Relaxed structures: NbO

A uniaxial stress strained NbO along [111]. Positive strain is tensile. The atoms and the rest of the lattice relaxed, so that the only stress is the imposed one.

NbO (Pm-3m), relaxed in r2SCAN (VASP):
{"group": "Pm-3m", "cell": {"a": 4.217}, "sites": [["Nb", "3c", 0, 0.5, 0.5], ["O", "3d", 0, 0, 0.5]]}

NbO (Pm-3m), relaxed in LDA (GPAW):
{"group": "Pm-3m", "cell": {"a": 4.148}, "sites": [["Nb", "3c", 0, 0.5, 0.5], ["O", "3d", 0, 0, 0.5]]}

NbO (Pm-3m), -1.5% uniaxial strain along [111], relaxed in r2SCAN (VASP):
{"group": "R-3m", "cell": {"a": 5.991, "c": 7.195}, "sites": [["Nb", "9e", 0, 0.5, 0], ["O", "9d", 0, 0.5, 0.5]]}

NbO (Pm-3m), -1.5% uniaxial strain along [111], relaxed in PBEsol (Quantum ESPRESSO):
{"group": "R-3m", "cell": {"a": 5.954, "c": 7.15}, "sites": [["Nb", "9e", 0, 0.5, 0], ["O", "9d", 0, 0.5, 0.5]]}

NbO (Pm-3m), -0.75% uniaxial strain along [111], relaxed in r2SCAN (VASP):
{"group": "R-3m", "cell": {"a": 5.978, "c": 7.25}, "sites": [["Nb", "9e", 0, 0.5, 0], ["O", "9d", 0, 0.5, 0.5]]}

NbO (Pm-3m), -0.75% uniaxial strain along [111], relaxed in PBEsol (Quantum ESPRESSO):
{"group": "R-3m", "cell": {"a": 5.94, "c": 7.204}, "sites": [["Nb", "9e", 0, 0.5, 0], ["O", "9d", 0, 0.5, 0.5]]}

NbO (Pm-3m), +0.75% uniaxial strain along [111], relaxed in r2SCAN (VASP):
{"group": "R-3m", "cell": {"a": 5.951, "c": 7.359}, "sites": [["Nb", "9e", 0, 0.5, 0], ["O", "9d", 0, 0.5, 0.5]]}

NbO (Pm-3m), +0.75% uniaxial strain along [111], relaxed in PBEsol (Quantum ESPRESSO):
{"group": "R-3m", "cell": {"a": 5.913, "c": 7.313}, "sites": [["Nb", "9e", 0, 0.5, 0], ["O", "9d", 0, 0.5, 0.5]]}

NbO (Pm-3m), +1.5% uniaxial strain along [111], relaxed in r2SCAN (VASP):
{"group": "R-3m", "cell": {"a": 5.938, "c": 7.414}, "sites": [["Nb", "9e", 0, 0.5, 0], ["O", "9d", 0, 0.5, 0.5]]}

NbO (Pm-3m), +1.5% uniaxial strain along [111], relaxed in PBEsol (Quantum ESPRESSO):
{"group": "R-3m", "cell": {"a": 5.9, "c": 7.368}, "sites": [["Nb", "9e", 0, 0.5, 0], ["O", "9d", 0, 0.5, 0.5]]}

NbO (Pm-3m), +1.5% uniaxial strain along [111], relaxed in LDA (GPAW):
{"group": "R-3m", "cell": {"a": 5.839, "c": 7.292}, "sites": [["Nb", "9e", 0, 0.5, 0], ["O", "9d", 0, 0.5, 0.5]]}

NbO (Pm-3m), +1.5% uniaxial strain along [111], other dimensions held, relaxed in r2SCAN (VASP):
{"group": "R-3m", "cell": {"a": 5.964, "c": 7.414}, "sites": [["Nb", "9e", 0, 0.5, 0], ["O", "9d", 0, 0.5, 0.5]]}

NbO (Pm-3m), +1.5% uniaxial strain along [111], other dimensions held, relaxed in PBEsol (Quantum ESPRESSO):
{"group": "R-3m", "cell": {"a": 5.927, "c": 7.368}, "sites": [["Nb", "9e", 0, 0.5, 0], ["O", "9d", 0, 0.5, 0.5]]}
